Relaxed structures: Sn4S5Se3

The amount of Sb in Sn4S5Se3 was varied, by putting it in place of one Sn atom (next to 3 S and 3 Se) in cells of 24 and 12 atoms. In each cell the atoms and the lattice relaxed.

Sn4S5Se3 (R3m), relaxed in rVV10 (VASP):
{"group": "R3m", "cell": {"a": 7.571, "c": 18.732}, "sites": [["S", "3a", 0, 0, 0.1291], ["S", "3a", 0, 0, 0.6197], ["S", "9b", 0.0093, 0.5047, 0.1254], ["Se", "9b", 0.014, 0.507, 0.626], ["Sn", "3a", 0, 0, 0.3764], ["Sn", "9b", 0.1686, 0.3371, 0.2069]]}

Sb substituting for Sn (next to 3 S and 3 Se) in Sn4S5Se3 (R3m), 12.5% Sb, relaxed in r2SCAN (VASP):
{"group": "R3m", "cell": {"a": 7.497, "c": 37.137}, "sites": [["S", "3a", 0, 0, 0.191], ["S", "3a", 0, 0, 0.4345], ["S", "3a", 0, 0, 0.691], ["S", "3a", 0, 0, 0.9344], ["S", "9b", 0.0091, 0.5045, 0.4363], ["S", "9b", 0.0128, 0.5064, 0.9369], ["Sb", "3a", 0, 0, 0.8118], ["Se", "9b", 0.0081, 0.504, 0.6875], ["Se", "9b", 0.0148, 0.5074, 0.1883], ["Sn", "3a", 0, 0, 0.3117], ["Sn", "9b", 0.1681, 0.3361, 0.3962], ["Sn", "9b", 0.1688, 0.3376, 0.8967]]}

Sb substituting for Sn (next to 3 S and 3 Se) in Sn4S5Se3 (R3m), 12.5% Sb, relaxed in PBE (ABINIT):
{"group": "R3m", "cell": {"a": 7.578, "c": 37.6}, "sites": [["S", "3a", 0, 0, 0.1911], ["S", "3a", 0, 0, 0.4343], ["S", "3a", 0, 0, 0.6911], ["S", "3a", 0, 0, 0.9342], ["S", "9b", 0.0101, 0.505, 0.4363], ["S", "9b", 0.0134, 0.5067, 0.9368], ["Sb", "3a", 0, 0, 0.8118], ["Se", "9b", 0.0085, 0.5042, 0.6876], ["Se", "9b", 0.0152, 0.5076, 0.1883], ["Sn", "3a", 0, 0, 0.3116], ["Sn", "9b", 0.1682, 0.3363, 0.3963], ["Sn", "9b", 0.1689, 0.3379, 0.8966]]}

Sb substituting for Sn (next to 3 S and 3 Se) in Sn4S5Se3 (R3m), 12.5% Sb, relaxed in rVV10 (VASP):
{"group": "R3m", "cell": {"a": 7.577, "c": 37.414}, "sites": [["S", "3a", 0, 0, 0.1899], ["S", "3a", 0, 0, 0.4356], ["S", "3a", 0, 0, 0.6902], ["S", "3a", 0, 0, 0.9353], ["S", "9b", 0.0057, 0.5028, 0.4371], ["S", "9b", 0.0081, 0.5041, 0.9373], ["Sb", "3a", 0, 0, 0.8119], ["Se", "9b", 0.0152, 0.5076, 0.6871], ["Se", "9b", 0.0212, 0.5106, 0.1874], ["Sn", "3a", 0, 0, 0.3117], ["Sn", "9b", 0.168, 0.3359, 0.3963], ["Sn", "9b", 0.169, 0.3381, 0.8966]]}

Sb substituting for Sn (next to 3 S and 3 Se) in Sn4S5Se3 (R3m), 25% Sb, relaxed in r2SCAN (VASP):
{"group": "R3m", "cell": {"a": 7.49, "c": 18.609}, "sites": [["S", "3a", 0, 0, 0.3819], ["S", "3a", 0, 0, 0.8688], ["S", "9b", 0.171, 0.3419, 0.206], ["Sb", "3a", 0, 0, 0.6234], ["Se", "9b", 0.1746, 0.3491, 0.7099], ["Sn", "9b", 0.0033, 0.5017, 0.1261]]}

Sb substituting for Sn (next to 3 S and 3 Se) in Sn4S5Se3 (R3m), 25% Sb, relaxed in PBE (ABINIT):
{"group": "R3m", "cell": {"a": 7.566, "c": 18.828}, "sites": [["S", "3a", 0, 0, 0.382], ["S", "3a", 0, 0, 0.8686], ["S", "9b", 0.1713, 0.3427, 0.2061], ["Sb", "3a", 0, 0, 0.6233], ["Se", "9b", 0.175, 0.3499, 0.7099], ["Sn", "9b", 0.0036, 0.5018, 0.126]]}

Sb substituting for Sn (next to 3 S and 3 Se) in Sn4S5Se3 (R3m), 25% Sb, relaxed in rVV10 (VASP):
{"group": "R3m", "cell": {"a": 7.57, "c": 18.757}, "sites": [["S", "3a", 0, 0, 0.1293], ["S", "3a", 0, 0, 0.6199], ["S", "9b", 0.0043, 0.5022, 0.1264], ["Sb", "3a", 0, 0, 0.3764], ["Se", "9b", 0.0234, 0.5117, 0.6245], ["Sn", "9b", 0.1684, 0.3369, 0.2072]]}
